Relaxed structures: Sn3GeO4

A uniaxial stress strained Sn3GeO4 along [001]. Positive strain is tensile. Indices refer to the conventional cell of the ordered crystal (C2/m). The atoms and the rest of the lattice relaxed, so that the only stress is the imposed one.

Sn3GeO4 (C2/m), relaxed in rev-vdW-DF2 (VASP):
{"group": "C2/m", "cell": {"a": 5.394, "b": 5.382, "c": 18.947, "beta": 90.36}, "sites": [["Ge", "4i", 0.207, 0, 0.061], ["O", "8j", 0.0031, 0.2501, 0.6291], ["O", "8j", 0.0053, 0.2426, 0.1139], ["Sn", "4i", 0.2437, 0.5, 0.1755], ["Sn", "4i", 0.2456, 0, 0.309], ["Sn", "4i", 0.2483, 0.5, 0.4327]]}

Sn3GeO4 (C2/m), -1.5% uniaxial strain along [001], relaxed in rev-vdW-DF2 (VASP):
{"group": "C2/m", "cell": {"a": 5.402, "b": 5.389, "c": 18.664, "beta": 90.3}, "sites": [["Ge", "4i", 0.2076, 0, 0.0605], ["O", "8j", 0.0028, 0.2501, 0.6291], ["O", "8j", 0.006, 0.2425, 0.114], ["Sn", "4i", 0.2439, 0.5, 0.1762], ["Sn", "4i", 0.2462, 0, 0.3083], ["Sn", "4i", 0.2484, 0.5, 0.4334]]}

Sn3GeO4 (C2/m), +1.5% uniaxial strain along [001], relaxed in rev-vdW-DF2 (VASP):
{"group": "C2/m", "cell": {"a": 5.388, "b": 5.376, "c": 19.233, "beta": 90.4}, "sites": [["Ge", "4i", 0.2065, 0, 0.0615], ["O", "8j", 0.0035, 0.2501, 0.6292], ["O", "8j", 0.0048, 0.2426, 0.1139], ["Sn", "4i", 0.2434, 0.5, 0.1747], ["Sn", "4i", 0.245, 0, 0.3097], ["Sn", "4i", 0.248, 0.5, 0.432]]}

Sn3GeO4 (C2/m), +3% uniaxial strain along [001], relaxed in rev-vdW-DF2 (VASP):
{"group": "C2/m", "cell": {"a": 5.38, "b": 5.369, "c": 19.517, "beta": 90.42}, "sites": [["Ge", "4i", 0.2074, 0, 0.0619], ["O", "8j", 0.0035, 0.2501, 0.6292], ["O", "8j", 0.0043, 0.2428, 0.1136], ["Sn", "4i", 0.2435, 0.5, 0.1738], ["Sn", "4i", 0.2449, 0, 0.3103], ["Sn", "4i", 0.2481, 0.5, 0.4312]]}

Sn3GeO4 (C2/m), +3% uniaxial strain along [001], other dimensions held, relaxed in rev-vdW-DF2 (VASP):
{"group": "C2/m", "cell": {"a": 5.394, "b": 5.382, "c": 19.517, "beta": 90.37}, "sites": [["Ge", "4i", 0.2047, 0, 0.062], ["O", "8j", 0.0038, 0.2501, 0.6291], ["O", "8j", 0.0049, 0.2422, 0.1138], ["Sn", "4i", 0.2428, 0.5, 0.1737], ["Sn", "4i", 0.2447, 0, 0.3105], ["Sn", "4i", 0.2476, 0.5, 0.4312]]}
